Relaxed structures: ScN

Biaxial strain was applied to ScN in the (110) plane. Positive strain is tensile. The atoms and the rest of the lattice relaxed, so that the only stress is the imposed one.

ScN (Fm-3m), relaxed in HSE06 (our DFT code):
{"group": "Fm-3m", "cell": {"a": 4.489}, "sites": [["N", "4b", 0, 0, 0.5], ["Sc", "4a", 0, 0, 0]]}

ScN (Fm-3m), relaxed in OFR2 (VASP):
{"group": "Fm-3m", "cell": {"a": 4.486}, "sites": [["N", "4b", 0, 0, 0.5], ["Sc", "4a", 0, 0, 0]]}

ScN (Fm-3m), relaxed in HSE12 (VASP):
{"group": "Fm-3m", "cell": {"a": 4.493}, "sites": [["N", "4b", 0, 0, 0.5], ["Sc", "4a", 0, 0, 0]]}

ScN (Fm-3m), -0.75% biaxial strain in the (110) plane, relaxed in HSE06 (our DFT code):
{"group": "Immm", "cell": {"a": 3.15, "b": 3.184, "c": 4.455}, "sites": [["N", "2c", 0, 0, 0.5], ["Sc", "2a", 0, 0, 0]]}

ScN (Fm-3m), -0.75% biaxial strain in the (110) plane, relaxed in PBEsol (our DFT code):
{"group": "Immm", "cell": {"a": 3.134, "b": 3.169, "c": 4.433}, "sites": [["N", "2c", 0, 0, 0.5], ["Sc", "2a", 0, 0, 0]]}

ScN (Fm-3m), -0.75% biaxial strain in the (110) plane, relaxed in r2SCAN (our DFT code):
{"group": "Immm", "cell": {"a": 3.157, "b": 3.191, "c": 4.464}, "sites": [["N", "2c", 0, 0, 0.5], ["Sc", "2a", 0, 0, 0]]}

ScN (Fm-3m), -0.75% biaxial strain in the (110) plane, relaxed in LDA (Quantum ESPRESSO):
{"group": "Immm", "cell": {"a": 3.107, "b": 3.142, "c": 4.394}, "sites": [["N", "2c", 0, 0, 0.5], ["Sc", "2a", 0, 0, 0]]}

ScN (Fm-3m), -0.75% biaxial strain in the (110) plane, relaxed in OFR2 (VASP):
{"group": "Immm", "cell": {"a": 3.148, "b": 3.183, "c": 4.452}, "sites": [["N", "2c", 0, 0, 0.5], ["Sc", "2a", 0, 0, 0]]}

ScN (Fm-3m), -0.75% biaxial strain in the (110) plane, relaxed in HSE12 (VASP):
{"group": "Immm", "cell": {"a": 3.153, "b": 3.188, "c": 4.459}, "sites": [["N", "2c", 0, 0, 0.5], ["Sc", "2a", 0, 0, 0]]}

ScN (Fm-3m), +0.75% biaxial strain in the (110) plane, relaxed in HSE06 (our DFT code):
{"group": "Immm", "cell": {"a": 3.164, "b": 3.198, "c": 4.522}, "sites": [["N", "2c", 0, 0, 0.5], ["Sc", "2a", 0, 0, 0]]}

ScN (Fm-3m), +0.75% biaxial strain in the (110) plane, relaxed in PBEsol (our DFT code):
{"group": "Immm", "cell": {"a": 3.147, "b": 3.182, "c": 4.5}, "sites": [["N", "2c", 0, 0, 0.5], ["Sc", "2a", 0, 0, 0]]}

ScN (Fm-3m), +0.75% biaxial strain in the (110) plane, relaxed in r2SCAN (our DFT code):
{"group": "Immm", "cell": {"a": 3.17, "b": 3.204, "c": 4.532}, "sites": [["N", "2c", 0, 0, 0.5], ["Sc", "2a", 0, 0, 0]]}

ScN (Fm-3m), +0.75% biaxial strain in the (110) plane, relaxed in LDA (Quantum ESPRESSO):
{"group": "Immm", "cell": {"a": 3.119, "b": 3.154, "c": 4.46}, "sites": [["N", "2c", 0, 0, 0.5], ["Sc", "2a", 0, 0, 0]]}

ScN (Fm-3m), +0.75% biaxial strain in the (110) plane, relaxed in OFR2 (VASP):
{"group": "Immm", "cell": {"a": 3.162, "b": 3.196, "c": 4.52}, "sites": [["N", "2c", 0, 0, 0.5], ["Sc", "2a", 0, 0, 0]]}

ScN (Fm-3m), +0.75% biaxial strain in the (110) plane, relaxed in HSE12 (VASP):
{"group": "Immm", "cell": {"a": 3.167, "b": 3.201, "c": 4.527}, "sites": [["N", "2c", 0, 0, 0.5], ["Sc", "2a", 0, 0, 0]]}

ScN (Fm-3m), +1.5% biaxial strain in the (110) plane, relaxed in HSE06 (our DFT code):
{"group": "Immm", "cell": {"a": 3.155, "b": 3.222, "c": 4.556}, "sites": [["N", "2c", 0, 0, 0.5], ["Sc", "2a", 0, 0, 0]]}

ScN (Fm-3m), +1.5% biaxial strain in the (110) plane, relaxed in PBEsol (our DFT code):
{"group": "Immm", "cell": {"a": 3.137, "b": 3.205, "c": 4.533}, "sites": [["N", "2c", 0, 0, 0.5], ["Sc", "2a", 0, 0, 0]]}

ScN (Fm-3m), +1.5% biaxial strain in the (110) plane, relaxed in LDA (Quantum ESPRESSO):
{"group": "Immm", "cell": {"a": 3.109, "b": 3.177, "c": 4.493}, "sites": [["N", "2c", 0, 0, 0.5], ["Sc", "2a", 0, 0, 0]]}

ScN (Fm-3m), +1.5% biaxial strain in the (110) plane, relaxed in OFR2 (VASP):
{"group": "Immm", "cell": {"a": 3.152, "b": 3.22, "c": 4.553}, "sites": [["N", "2c", 0, 0, 0.5], ["Sc", "2a", 0, 0, 0]]}

ScN (Fm-3m), +1.5% biaxial strain in the (110) plane, relaxed in HSE12 (VASP):
{"group": "Immm", "cell": {"a": 3.158, "b": 3.225, "c": 4.56}, "sites": [["N", "2c", 0, 0, 0.5], ["Sc", "2a", 0, 0, 0]]}

ScN (Fm-3m), +1.5% biaxial strain in the (110) plane, other dimensions held, relaxed in HSE06 (our DFT code):
{"group": "Immm", "cell": {"a": 3.174, "b": 3.222, "c": 4.556}, "sites": [["N", "2c", 0, 0, 0.5], ["Sc", "2a", 0, 0, 0]]}

ScN (Fm-3m), +1.5% biaxial strain in the (110) plane, other dimensions held, relaxed in PBEsol (our DFT code):
{"group": "Immm", "cell": {"a": 3.158, "b": 3.205, "c": 4.533}, "sites": [["N", "2c", 0, 0, 0.5], ["Sc", "2a", 0, 0, 0]]}

ScN (Fm-3m), +1.5% biaxial strain in the (110) plane, other dimensions held, relaxed in r2SCAN (our DFT code):
{"group": "Immm", "cell": {"a": 3.181, "b": 3.228, "c": 4.566}, "sites": [["N", "2c", 0, 0, 0.5], ["Sc", "2a", 0, 0, 0]]}

ScN (Fm-3m), +1.5% biaxial strain in the (110) plane, other dimensions held, relaxed in LDA (Quantum ESPRESSO):
{"group": "Immm", "cell": {"a": 3.13, "b": 3.177, "c": 4.493}, "sites": [["N", "2c", 0, 0, 0.5], ["Sc", "2a", 0, 0, 0]]}

ScN (Fm-3m), +1.5% biaxial strain in the (110) plane, other dimensions held, relaxed in OFR2 (VASP):
{"group": "Immm", "cell": {"a": 3.172, "b": 3.22, "c": 4.553}, "sites": [["N", "2c", 0, 0, 0.5], ["Sc", "2a", 0, 0, 0]]}

ScN (Fm-3m), +1.5% biaxial strain in the (110) plane, other dimensions held, relaxed in HSE12 (VASP):
{"group": "Immm", "cell": {"a": 3.177, "b": 3.225, "c": 4.56}, "sites": [["N", "2c", 0, 0, 0.5], ["Sc", "2a", 0, 0, 0]]}
